Trigonal HfMo4 from first principles

HfMo4 was built from VMo4 (R-3m; itself a constructed crystal) by replacing V by Hf.

Structure relaxed by r2SCAN in our DFT code. Relaxed separately: the hybrid HSE06 (our DFT code), PBEsol (our DFT code) and the machine-learned potential PET-OMat-S.

Computing times, on virtual CPUs of a shared AMD EPYC server
Method | k-points | One run
r2SCAN (our DFT code) | 11×11×11 | 60 s on 1 CPU
r2SCAN (VASP) | 11×11×11 | not given
PBEsol (our DFT code) | 11×11×11 | 43 s on 1 CPU
MGGAC (VASP) | 11×11×11 | not given
r2SCAN (our DFT code, second run) | 11×11×11 | 35 s on 1 CPU
HSE06 (our DFT code) | 9×9×9 | 34 s on 8 CPUs
HISS (our DFT code) | 9×9×9 | 34 s on 8 CPUs
PET-OMat-S | n/a | under 1 s on 1 CPU
One run is the wall time to compute the 5-atom cell from scratch, at fixed geometry with those k-points, plus any analysis of its bands, orbitals and charges, which differs between methods.

HSE06 tends to make a metal's bands too wide and its moments too large, so a GGA is often nearer to measurement. The density of states is a broadened average over interpolated bands, and can be 20% or more from the value at the Fermi level itself.

data_HfMo4
_symmetry_space_group_name_H-M 'R-3m'
_symmetry_Int_Tables_number 166
_cell_length_a 4.525
_cell_length_b 4.525
_cell_length_c 13.959
_cell_angle_alpha 90
_cell_angle_beta 90
_cell_angle_gamma 120
loop_
_atom_site_label
_atom_site_fract_x
_atom_site_fract_y
_atom_site_fract_z
Hf1 0 0 0
Mo1 0 0 0.2057
Mo2 0 0 0.4042

Property | r2SCAN | HSE06 | PBEsol | PET-OMat-S
Formation energy (eV/atom) | −0.067 | −0.034 | −0.073 | −0.060
Volume per atom (Å³) | 16.50 | 16.35 | 16.14 | 16.64
Bulk modulus (GPa) | n/a | 237 | 235 | 212
Density of states at E_F (states/eV per atom) | 0.47 | 0.37 | 0.51 | n/a
Shear modulus (GPa) | n/a | 99 | 97 | 82
Debye temperature from elasticity (K) | n/a | 386 | 381 | 353
Highest phonon at Γ (cm⁻¹) | 238 | 244 | 237 | 230

It has no band gap in r2SCAN, and the states at the Fermi level are mainly Mo d. It has none in HSE06 or HISS either.

A sample of this composition has been made, with a cell that fits Im-3m (Taylor et al., 1961).

At 0 K, r2SCAN finds no imaginary vibration at the zone centre.